Triclinic Mg3ZnGe4As8 from first principles

Mg3ZnGe4As8 was derived from ZnGeN2 (Pna21) by replacing N by As, then replacing 75% of the Zn by Mg in an ordered pattern.

Method
Our DFT code relaxed the cell in HSE06, with our DFT code's soft PAW datasets, plane waves to 420 eV, Gaussian smearing of 0.02 eV, and energies, forces and stresses corrected to twice the k-points along each axis by r2SCAN's change. A copy was also relaxed with r2SCAN (our DFT code).

Computing times, on virtual CPUs of a shared AMD EPYC server
Method | k-points | One run
HSE06 (our DFT code) | 3×3×3 | 87 s on 4 CPUs
r2SCAN (our DFT code) | 4×4×4 | 2.3 min on 2 CPUs
HISS (our DFT code) | 3×3×3 | 90 s on 4 CPUs
One run is the wall time to compute the 16-atom cell from scratch, at fixed geometry with those k-points, plus any analysis of its bands, orbitals and charges, which differs between methods. Semilocal runs correct the energies, forces and stresses of HSE06 (our DFT code) and HISS (our DFT code) for a coarse k-mesh, and a single run's time leaves them out.

The HSE06 k-mesh is coarse, which can put its gap about 0.05 eV off.

Properties
Band gap (eV): HSE06 gives 1.26, r2SCAN gives 0.91
Formation energy (eV/atom): HSE06 gives −0.313, r2SCAN gives −0.318
Volume per atom (Å³): HSE06 gives 24.30, r2SCAN gives 24.19

In HSE06 the gap is direct. Rev-vdW-DF2 in the program VASP disagrees on the band gap, giving 0.45 eV. PBEsol in our DFT code disagrees on the band gap, giving 0.45 eV. Local-orbital optB88-vdW in the program CP2K has no result, as it failed a test of convergence.

Stability
At 0 K, HSE06 finds no imaginary vibration at the zone centre. Its HSE06 energy of mixing from ZnGeAs2 and MgGeAs2 in the Pna21 structure is +5 meV/atom.

Structure
The crystal is triclinic (P1). Its primitive cell in extended XYZ format, in Å:
16
Lattice="7.0048 -0.0024 -0.0051 -0.0027 8.2833 -0.0008 -0.0048 -0.0007 6.7009" pbc="T T T"
As 0.433 5.085 2.443
As 6.587 3.118 5.796
As 2.945 0.97 5.802
As 3.944 7.326 2.442
As 0.684 1.1 2.499
As 6.351 7.235 5.962
As 2.832 5.275 5.952
As 4.19 3.009 2.604
Zn 0.643 1.022 0.001
Mg 6.372 7.278 3.34
Mg 2.862 5.143 3.34
Mg 4.135 3.116 6.688
Ge 0.517 5.196 0.003
Ge 6.507 3.049 3.34
Ge 2.967 1.048 3.345
Ge 4.01 7.27 0.003